Cu2SnC2 (Imm2)

This crystal was derived from Ge2SnC2 (Imm2; itself made from Ge by substitution) by replacing Ge by Cu.

How was it computed?
We optimised the atoms and lattice with plane-wave r2SCAN+rVV10 in VASP, keeping the symmetry. For comparison we relaxed it with rev-vdW-DF2 (VASP).

Computing times, on virtual CPUs of a shared AMD EPYC server
Method | k-points | One run
r2SCAN+rVV10 (VASP) | 10×10×10 | 6.7 min on 16 CPUs
rev-vdW-DF2 (VASP) | 10×10×10 | 2.7 min on 12 CPUs
One run is the wall time to compute the 10-atom cell from scratch, at fixed geometry with those k-points, plus any analysis of its bands, orbitals and charges, which differs between methods.

A machine-learned potential finds that this structure, once disturbed, distorts and gains at least 308 meV per atom. The formation energy's elemental references include diamond-cubic C. The density of states is a broadened average over interpolated bands, and can be 20% or more from the value at the Fermi level itself.

Where are the atoms?
data_Cu2SnC2
_symmetry_space_group_name_H-M 'Imm2'
_symmetry_Int_Tables_number 44
_cell_length_a 2.675
_cell_length_b 3.382
_cell_length_c 31.4
_cell_angle_alpha 90
_cell_angle_beta 90
_cell_angle_gamma 90
loop_
_atom_site_label
_atom_site_fract_x
_atom_site_fract_y
_atom_site_fract_z
C1 0 0 0.9863
C2 0 0 0.7966
C3 0 0 0.2095
C4 0.5 0 0.1913
Cu1 0 0.5 0.4429
Cu2 0 0 0.3873
Cu3 0.5 0 0.3223
Cu4 0 0.5 0.2525
Sn1 0 0 0.6327
Sn2 0 0.5 0.0286

What is known of its stability?
In r2SCAN+rVV10 it is unstable against its elements.

What does the calculation predict?
Method | Formation energy (eV/atom) | Volume per atom (Å³) | Density of states at E_F (states/eV per atom)
r2SCAN+rVV10 | 1.050 | 14.20 | 0.32
rev-vdW-DF2 | 1.011 | 14.49 | 0.35

It has no band gap in r2SCAN+rVV10, and the states at the Fermi level are mainly Cu d and C p.